Relaxed structures: SnGeSi2O8

Biaxial strain was applied to SnGeSi2O8 in the (001) plane. Positive strain is tensile. Indices refer to the conventional cell of the ordered crystal (C2). The atoms and the rest of the lattice relaxed, so that the only stress is the imposed one.

SnGeSi2O8 (C2), -3% biaxial strain in the (001) plane, relaxed in PBE:
{"group": "C2", "cell": {"a": 7.073, "b": 7.054, "c": 7.431, "beta": 90.04}, "sites": [["Ge", "2a", 0, 0.6805, 0], ["O", "4c", 0.0403, 0.1837, 0.7305], ["O", "4c", 0.0518, 0.811, 0.8045], ["O", "4c", 0.189, 0.5317, 0.0594], ["O", "4c", 0.21, 0.4772, 0.4299], ["Si", "4c", 0.1788, 0.0006, 0.7624], ["Sn", "2b", 0, 0.3111, 0.5]]}

SnGeSi2O8 (C2), -1.5% biaxial strain in the (001) plane, relaxed in PBE:
{"group": "C2", "cell": {"a": 7.182, "b": 7.164, "c": 7.395, "beta": 90.0}, "sites": [["Ge", "2a", 0, 0.684, 0], ["O", "4c", 0.0455, 0.1796, 0.7283], ["O", "4c", 0.058, 0.8144, 0.8068], ["O", "4c", 0.1845, 0.5361, 0.0615], ["O", "4c", 0.2064, 0.4729, 0.43], ["Si", "4c", 0.183, 0.0005, 0.762], ["Sn", "2b", 0, 0.309, 0.5]]}

SnGeSi2O8 (C2), +1.5% biaxial strain in the (001) plane, relaxed in PBE:
{"group": "C2", "cell": {"a": 7.401, "b": 7.382, "c": 7.326, "beta": 90.1}, "sites": [["Ge", "2a", 0, 0.3087, 0], ["O", "4c", 0.0559, 0.8284, 0.2766], ["O", "4c", 0.071, 0.1791, 0.1878], ["O", "4c", 0.1756, 0.4546, 0.9333], ["O", "4c", 0.1997, 0.536, 0.5694], ["Si", "4c", 0.1916, 0.9996, 0.2391], ["Sn", "2b", 0, 0.6959, 0.5]]}

SnGeSi2O8 (C2), +3% biaxial strain in the (001) plane, relaxed in PBE:
{"group": "C2", "cell": {"a": 7.511, "b": 7.491, "c": 7.29, "beta": 90.16}, "sites": [["Ge", "2b", 0, 0.3049, 0.5], ["O", "4c", 0.0609, 0.8324, 0.7793], ["O", "4c", 0.0777, 0.1759, 0.6845], ["O", "4c", 0.1711, 0.4498, 0.43], ["O", "4c", 0.1967, 0.5406, 0.069], ["Si", "4c", 0.196, 0.9995, 0.7398], ["Sn", "2a", 0, 0.6986, 0]]}

SnGeSi2O8 (C2), +3% biaxial strain in the (001) plane, other dimensions held, relaxed in PBE:
{"group": "C2", "cell": {"a": 7.511, "b": 7.491, "c": 7.361, "beta": 90.04}, "sites": [["Ge", "2a", 0, 0.3035, 0], ["O", "4c", 0.0622, 0.8328, 0.2811], ["O", "4c", 0.0786, 0.1751, 0.1828], ["O", "4c", 0.1704, 0.4483, 0.9287], ["O", "4c", 0.1958, 0.5424, 0.5714], ["Si", "4c", 0.1972, 0.9996, 0.2397], ["Sn", "2b", 0, 0.7, 0.5]]}
